Relaxed structures: Pb2HgO2Cl2

Sheets with different numbers of (001) layers were taken from layered Pb2HgO2Cl2, stacked as in the bulk. Each sheet stands free in vacuum, and its atoms and in-plane lattice relaxed.

Pb2HgO2Cl2 (C2/m), relaxed in r2SCAN+rVV10 (VASP):
{"group": "C2/m", "cell": {"a": 11.793, "b": 3.911, "c": 7.828, "beta": 123.09}, "sites": [["Cl", "4i", 0.0687, 0.5, 0.3377], ["Hg", "2a", 0, 0, 0], ["O", "4i", 0.1942, 0, 0.0665], ["Pb", "4i", 0.1797, 0, 0.752]]}

Pb2HgO2Cl2 (C2/m), relaxed in rev-vdW-DF2 (VASP):
{"group": "C2/m", "cell": {"a": 11.857, "b": 3.938, "c": 7.83, "beta": 122.79}, "sites": [["Cl", "4i", 0.0683, 0.5, 0.3402], ["Hg", "2a", 0, 0, 0], ["O", "4i", 0.1941, 0, 0.0675], ["Pb", "4i", 0.1805, 0, 0.7505]]}

A sheet of Pb2HgO2Cl2 (C2/m), 1 layer, relaxed in r2SCAN+rVV10 (VASP):
7
Lattice="6.2234 -0.0129 0 -1.2143 3.7061 0 0 0 17.3845" pbc="T T F"
Cl 0.227 2.126 6.54
Pb 2.964 0.971 7.081
O 3.089 3.064 8.291
Hg 0 0 8.692
O 1.92 0.629 9.094
Pb 2.046 2.722 10.304
Cl 4.782 1.567 10.845

A sheet of Pb2HgO2Cl2 (C2/m), 1 layer, relaxed in rev-vdW-DF2 (VASP):
7
Lattice="6.2601 -0.0182 0 -1.2246 3.7375 0 0 0 17.3845" pbc="T T F"
Cl 0.249 2.151 6.512
Pb 2.97 0.973 7.066
O 3.109 3.088 8.279
Hg 0 0 8.692
O 1.926 0.631 9.106
Pb 2.066 2.746 10.318
Cl 4.786 1.568 10.872

A sheet of Pb2HgO2Cl2 (C2/m), 2 layers, relaxed in r2SCAN+rVV10 (VASP):
14
Lattice="6.216 -0.0173 0 -1.2155 3.7097 0 0 0 23.9446" pbc="T T F"
Cl 0.161 2.107 6.529
Pb 2.906 0.952 7.065
O 3.024 3.045 8.255
Hg 4.933 3.67 8.663
O 1.852 0.607 9.092
Pb 1.924 2.685 10.304
Cl 4.957 1.624 10.895
Cl 2.122 0.695 13.049
Pb 3.939 3.345 13.641
O 5.227 1.713 14.853
Hg 0.93 2.359 15.282
O 2.839 2.984 15.69
Pb 4.173 1.367 16.879
Cl 0.702 0.23 17.416

A sheet of Pb2HgO2Cl2 (C2/m), 2 layers, relaxed in rev-vdW-DF2 (VASP):
14
Lattice="6.2525 -0.0204 0 -1.2244 3.737 0 0 0 23.9446" pbc="T T F"
Cl 0.185 2.13 6.493
Pb 2.913 0.954 7.041
O 3.041 3.066 8.237
Hg 4.957 3.693 8.656
O 1.855 0.608 9.092
Pb 1.931 2.702 10.309
Cl 4.971 1.629 10.912
Cl 2.148 0.704 13.033
Pb 3.964 3.368 13.636
O 5.264 1.725 14.853
Hg 0.938 2.376 15.289
O 2.853 3.004 15.707
Pb 4.206 1.378 16.904
Cl 0.682 0.223 17.451
